Hexagonal HfPtZn4 from first principles

HfPtZn4 was derived from HfPdZn4 (P6/mmm) by replacing Pd by Pt.

Method
The geometry is from r2SCAN (our DFT code, 500 eV cutoff) under symmetry constraints. Values from PBEsol (our DFT code) follow a separate relaxation.

Computing times, on virtual CPUs of a shared AMD EPYC server
Method | k-points | One run
r2SCAN (our DFT code) | 11×11×7 | 43 s on 1 CPU
PBEsol (our DFT code) | 11×11×7 | 25 s on 1 CPU
OFR2 (VASP) | 11×11×7 | not given
MS2 (GPAW) | 11×11×7 | not given
HSE06 (our DFT code) | 9×9×6 | 43 s on 6 CPUs
N12-SX (VASP) | 10×10×6 | not given
One run is the wall time to compute the 6-atom cell from scratch, at fixed geometry with those k-points, plus any analysis of its bands, orbitals and charges, which differs between methods. N12-SX (VASP) takes its exact exchange from every second k-point along each axis.

The plasma energy is the unscreened one, from the bands' slopes on the Fermi surface, which was sampled on a fine grid of its own, and not on the k-mesh. It is not the plasmon's energy, which is shifted by transitions between bands. Among metals that have been measured, Drude fits to optical data mostly come within 10% of such values for simple and noble metals. They are up to about 40% lower for transition metals and their compounds, and lower still for strongly correlated ones. The mean over directions is a root mean square. Spin-orbit coupling can matter with Hf and Pt: in tests on metals with 5d elements, it lowered the plasma energy by 5% typically and 17% at most. The resistivity is only the part that phonons cause in a perfect, ordered crystal, by the Boltzmann equation with harmonic phonons and no thermal expansion. In tests, half of 74 compounds measured 1.1 to 2 times r2SCAN's value, or 1.2 to 2.1 times PBEsol's, in part from their defects. A quarter measured more, carbides often several times as much, and a few about a third less than was computed. Spin-orbit coupling is left out, and can matter with Hf or Pt: in tests with Ta, W, Re, Ir and Pt, leaving it out put the resistivity 4 to 36% low. The mean over directions is the inverse of the mean conductivity, and is near a polycrystal's value.

Structure
The crystal is hexagonal (P6/mmm). Its primitive cell in extended XYZ format, in Å:
6
Lattice="4.299 0 0 -2.1495 3.723 0 0 0 5.666" pbc="T T T"
Zn 0 2.482 1.49
Zn 2.149 1.241 4.176
Zn 2.149 1.241 1.49
Zn 0 2.482 4.176
Pt 0 0 2.833
Hf 0 0 0

Stability
At 0 K, r2SCAN finds no imaginary vibration in a supercell of 192 atoms.

Properties
Method | Formation energy (eV/atom) | Volume per atom (Å³) | Resistivity from phonons at 300 K (mean over directions), in μΩ cm | Drude plasma energy (mean over directions), in eV
r2SCAN | −0.410 | 15.11 | 16.7 | 4.79
PBEsol | −0.382 | 14.88 | 16.4 | 4.69

It has no band gap in r2SCAN. It has none in HSE06 or N12-SX either.